Orthorhombic Mg3CdO4 from first principles

The starting structure is a calculated one from the Alexandria database (agm002173358).

Method
Structure relaxed by r2SCAN in the program VASP. Also run on that structure: the hybrid HSE06 (VASP).

Computing times, on virtual CPUs of a shared Intel Xeon server
Method | k-points | One run
r2SCAN (VASP) | 5×5×8 | 95 s on 1 CPU
revTPSS (VASP) | 5×5×8 | 2.1 min on 1 CPU
SCAN0 (VASP) | 3×3×5 | 4.4 min on 2 CPUs
HSE06 (VASP) | 3×3×5 | 3.5 min on 2 CPUs
HSE06+BSE (VASP) | 7×7×11 | 24 min on 16 CPUs
One run is the wall time to compute the 8-atom cell from scratch, at fixed geometry with those k-points, plus any analysis of its bands, orbitals and charges, which differs between methods. The time of a method with +BSE in its name includes its semilocal bands and screening, but not the run whose gap it borrows.

A mobility here is the drift mobility that phonons alone allow, with no impurities, defects or alloy disorder; a Hall mobility can be 0.6 to 2 times that. It is from the Boltzmann equation at the r2SCAN geometry, with bands fitted to a separate HSE06 run and spin–orbit coupling added. The phonons and couplings are PBEsol's, as the program for them takes no meta-GGA. The phonons are adjusted to match the speeds of sound and zone-centre vibrations of r2SCAN (VASP), and PBEsol's permittivity is lowered by a rule tuned to measured ones. In tests with r2SCAN the mobility was 0.7 to 1.2 times the highest measured one for the purest crystals (Si, Ge, GaAs and InP). Across 33 crystals this ratio was typically 1.3, as it was with PBEsol, and between 0.8 and 5 in four cases out of five. A change of under about 10% can be numerical.

Structure
The crystal is orthorhombic (Cmmm). Its primitive cell in POSCAR format:
Mg3CdO4
1.0
3.0932 -4.3588 0
3.0932 4.3588 0
0 0 3.0684
O Mg Cd
4 3 1
Direct
0.227 0.227 0.5
0.773 0.773 0.5
0.7604 0.2396 0
0.2396 0.7604 0
0 0 0
0 0.5 0.5
0.5 0 0.5
0.5 0.5 0

Stability
At 0 K, r2SCAN finds no imaginary vibration at the zone centre.

Properties
Band gap (eV): r2SCAN gives 3.05, HSE06 gives 3.97
Formation energy (eV/atom): r2SCAN gives −2.511
Volume per atom (Å³): r2SCAN gives 10.34
Electron mobility at 300 K (mean over directions), in cm²/(V s): r2SCAN gives 225

In r2SCAN the gap is indirect; the valence edge is mainly O p; the conduction edge is mainly O s, Cd s and Mg s. SCAN0 typically makes a semiconductor's gap 0.7 eV too wide. The hybrid SCAN0 in the program VASP disagrees on the band gap, giving 5.11 eV. Excitons were added by the Bethe-Salpeter equation (HSE06+BSE, in VASP), on r2SCAN bands moved rigidly to the gap of HSE06. The equation's k-mesh and limited bands can put its refractive index 5% off, or 10% near the absorption edge. HSE06's gap is often 1 to 3 eV too narrow in a wide-gap crystal, and about 1 eV in a thin film, which puts the excitons too low by as much, and an index up to 15% too high. In HSE06+BSE, the mean refractive index at 589 nm is 1.94.